Relaxed structures: Cu3SbSe4

A uniaxial stress strained Cu3SbSe4 along [001]. Positive strain is tensile. The atoms and the rest of the lattice relaxed, so that the only stress is the imposed one.

Cu3SbSe4 (I-42m), relaxed in PBEsol (Quantum ESPRESSO):
{"group": "I-42m", "cell": {"a": 5.624, "c": 11.174}, "sites": [["Cu", "2a", 0, 0, 0], ["Cu", "4d", 0, 0.5, 0.25], ["Sb", "2b", 0, 0, 0.5], ["Se", "8i", 0.23, 0.23, 0.8647]]}

Cu3SbSe4 (I-42m), relaxed in OFR2 (VASP):
{"group": "I-42m", "cell": {"a": 5.637, "c": 11.21}, "sites": [["Cu", "2a", 0, 0, 0], ["Cu", "4d", 0, 0.5, 0.25], ["Sb", "2b", 0, 0, 0.5], ["Se", "8i", 0.2314, 0.2314, 0.8653]]}

Cu3SbSe4 (I-42m), relaxed in AM05 (SIESTA):
{"group": "I-42m", "cell": {"a": 5.68, "c": 11.276}, "sites": [["Cu", "2a", 0, 0, 0], ["Cu", "4d", 0, 0.5, 0.25], ["Sb", "2b", 0, 0, 0.5], ["Se", "8i", 0.2289, 0.2289, 0.864]]}

Cu3SbSe4 (I-42m), -1% uniaxial strain along [001], relaxed in r2SCAN (VASP):
{"group": "I-42m", "cell": {"a": 5.687, "c": 11.179}, "sites": [["Cu", "2a", 0, 0, 0], ["Cu", "4d", 0, 0.5, 0.25], ["Sb", "2b", 0, 0, 0.5], ["Se", "8i", 0.2343, 0.2343, 0.8662]]}

Cu3SbSe4 (I-42m), -1% uniaxial strain along [001], relaxed in PBEsol (Quantum ESPRESSO):
{"group": "I-42m", "cell": {"a": 5.646, "c": 11.063}, "sites": [["Cu", "2a", 0, 0, 0], ["Cu", "4d", 0, 0.5, 0.25], ["Sb", "2b", 0, 0, 0.5], ["Se", "8i", 0.2301, 0.2301, 0.8645]]}

Cu3SbSe4 (I-42m), -1% uniaxial strain along [001], relaxed in OFR2 (VASP):
{"group": "I-42m", "cell": {"a": 5.659, "c": 11.1}, "sites": [["Cu", "2a", 0, 0, 0], ["Cu", "4d", 0, 0.5, 0.25], ["Sb", "2b", 0, 0, 0.5], ["Se", "8i", 0.2315, 0.2315, 0.8651]]}

Cu3SbSe4 (I-42m), -1% uniaxial strain along [001], relaxed in AM05 (SIESTA):
{"group": "I-42m", "cell": {"a": 5.704, "c": 11.163}, "sites": [["Cu", "2a", 0, 0, 0], ["Cu", "4d", 0, 0.5, 0.25], ["Sb", "2b", 0, 0, 0.5], ["Se", "8i", 0.229, 0.229, 0.8638]]}

Cu3SbSe4 (I-42m), +1% uniaxial strain along [001], relaxed in r2SCAN (VASP):
{"group": "I-42m", "cell": {"a": 5.643, "c": 11.405}, "sites": [["Cu", "2a", 0, 0, 0], ["Cu", "4d", 0, 0.5, 0.25], ["Sb", "2b", 0, 0, 0.5], ["Se", "8i", 0.2341, 0.2341, 0.8666]]}

Cu3SbSe4 (I-42m), +1% uniaxial strain along [001], relaxed in PBEsol (Quantum ESPRESSO):
{"group": "I-42m", "cell": {"a": 5.601, "c": 11.287}, "sites": [["Cu", "2a", 0, 0, 0], ["Cu", "4d", 0, 0.5, 0.25], ["Sb", "2b", 0, 0, 0.5], ["Se", "8i", 0.2299, 0.2299, 0.8649]]}

Cu3SbSe4 (I-42m), +1% uniaxial strain along [001], relaxed in OFR2 (VASP):
{"group": "I-42m", "cell": {"a": 5.613, "c": 11.324}, "sites": [["Cu", "2a", 0, 0, 0], ["Cu", "4d", 0, 0.5, 0.25], ["Sb", "2b", 0, 0, 0.5], ["Se", "8i", 0.2313, 0.2313, 0.8655]]}

Cu3SbSe4 (I-42m), +1% uniaxial strain along [001], relaxed in AM05 (SIESTA):
{"group": "I-42m", "cell": {"a": 5.656, "c": 11.389}, "sites": [["Cu", "2a", 0, 0, 0], ["Cu", "4d", 0, 0.5, 0.25], ["Sb", "2b", 0, 0, 0.5], ["Se", "8i", 0.2287, 0.2287, 0.8642]]}

Cu3SbSe4 (I-42m), +2% uniaxial strain along [001], relaxed in r2SCAN (VASP):
{"group": "I-42m", "cell": {"a": 5.621, "c": 11.518}, "sites": [["Cu", "2a", 0, 0, 0], ["Cu", "4d", 0, 0.5, 0.25], ["Sb", "2b", 0, 0, 0.5], ["Se", "8i", 0.234, 0.234, 0.8668]]}

Cu3SbSe4 (I-42m), +2% uniaxial strain along [001], relaxed in PBEsol (Quantum ESPRESSO):
{"group": "I-42m", "cell": {"a": 5.578, "c": 11.398}, "sites": [["Cu", "2a", 0, 0, 0], ["Cu", "4d", 0, 0.5, 0.25], ["Sb", "2b", 0, 0, 0.5], ["Se", "8i", 0.2298, 0.2298, 0.8651]]}

Cu3SbSe4 (I-42m), +2% uniaxial strain along [001], relaxed in OFR2 (VASP):
{"group": "I-42m", "cell": {"a": 5.59, "c": 11.436}, "sites": [["Cu", "2a", 0, 0, 0], ["Cu", "4d", 0, 0.5, 0.25], ["Sb", "2b", 0, 0, 0.5], ["Se", "8i", 0.2311, 0.2311, 0.8657]]}

Cu3SbSe4 (I-42m), +2% uniaxial strain along [001], relaxed in AM05 (SIESTA):
{"group": "I-42m", "cell": {"a": 5.633, "c": 11.501}, "sites": [["Cu", "2a", 0, 0, 0], ["Cu", "4d", 0, 0.5, 0.25], ["Sb", "2b", 0, 0, 0.5], ["Se", "8i", 0.2286, 0.2286, 0.8645]]}

Cu3SbSe4 (I-42m), +2% uniaxial strain along [001], other dimensions held, relaxed in r2SCAN (VASP):
{"group": "I-42m", "cell": {"a": 5.665, "c": 11.518}, "sites": [["Cu", "2a", 0, 0, 0], ["Cu", "4d", 0, 0.5, 0.25], ["Sb", "2b", 0, 0, 0.5], ["Se", "8i", 0.2343, 0.2343, 0.8668]]}

Cu3SbSe4 (I-42m), +2% uniaxial strain along [001], other dimensions held, relaxed in PBEsol (Quantum ESPRESSO):
{"group": "I-42m", "cell": {"a": 5.624, "c": 11.398}, "sites": [["Cu", "2a", 0, 0, 0], ["Cu", "4d", 0, 0.5, 0.25], ["Sb", "2b", 0, 0, 0.5], ["Se", "8i", 0.2301, 0.2301, 0.865]]}

Cu3SbSe4 (I-42m), +2% uniaxial strain along [001], other dimensions held, relaxed in OFR2 (VASP):
{"group": "I-42m", "cell": {"a": 5.636, "c": 11.436}, "sites": [["Cu", "2a", 0, 0, 0], ["Cu", "4d", 0, 0.5, 0.25], ["Sb", "2b", 0, 0, 0.5], ["Se", "8i", 0.2314, 0.2314, 0.8657]]}

Cu3SbSe4 (I-42m), +2% uniaxial strain along [001], other dimensions held, relaxed in AM05 (SIESTA):
{"group": "I-42m", "cell": {"a": 5.68, "c": 11.501}, "sites": [["Cu", "2a", 0, 0, 0], ["Cu", "4d", 0, 0.5, 0.25], ["Sb", "2b", 0, 0, 0.5], ["Se", "8i", 0.2289, 0.2289, 0.8644]]}
